Computed properties of LaAgHf2O6 (P4/mmm)

This crystal was modelled from LaAgTi2O6 (P4/mmm; itself made from SrTiO3 by substitution) by replacing Ti by Hf.

The geometry is from PBE (VASP, 520 eV cutoff) under symmetry constraints. Single-point runs followed with SCAN (VASP). Values from the machine-learned potential MACE-MPA-0 follow a separate relaxation.

Computing times, on virtual CPUs of a shared server
Method | k-points | One run
PBE (VASP) | 9×9×4 | 2.5 min on 2 CPUs
SCAN (VASP) | 9×9×4 | 4.9 min on 2 CPUs
MACE-MPA-0 | n/a | under 1 s on 1 CPU
One run is the wall time to compute the 10-atom cell from scratch, at fixed geometry with those k-points, plus any analysis of its bands, orbitals and charges, which differs between methods.

A machine-learned potential finds that this structure, once disturbed, distorts and gains at least 63 meV per atom.

The crystal is tetragonal (P4/mmm). Its primitive cell in JSON:
{"lattice_angstrom": [[4.0679, 0.0, 0.0], [0.0, 4.0679, 0.0], [0.0, 0.0, 8.327]], "species": ["O", "O", "O", "O", "O", "O", "Hf", "Hf", "Ag", "La"], "fractional": [[0.0, 0.5, 0.2164], [0.5, 0.0, 0.2164], [0.5, 0.5, 0.0], [0.0, 0.5, 0.7836], [0.5, 0.0, 0.7836], [0.5, 0.5, 0.5], [0.5, 0.5, 0.254], [0.5, 0.5, 0.746], [0.0, 0.0, 0.5], [0.0, 0.0, 0.0]]}

At 0 K, MACE-MPA-0 finds it unstable, with imaginary vibration at the zone centre (down to 56i cm⁻¹).

Property | Method and value
Band gap (eV) | PBE gives 1.61, SCAN gives 1.99
Formation energy (eV/atom) | PBE gives −2.978
Volume per atom (Å³) | PBE gives 13.78, MACE-MPA-0 gives 13.87
Bulk modulus (GPa) | MACE-MPA-0 gives 181

In PBE the gap is indirect; the valence edge is mainly O p; the conduction edge is mainly Ag s and O p.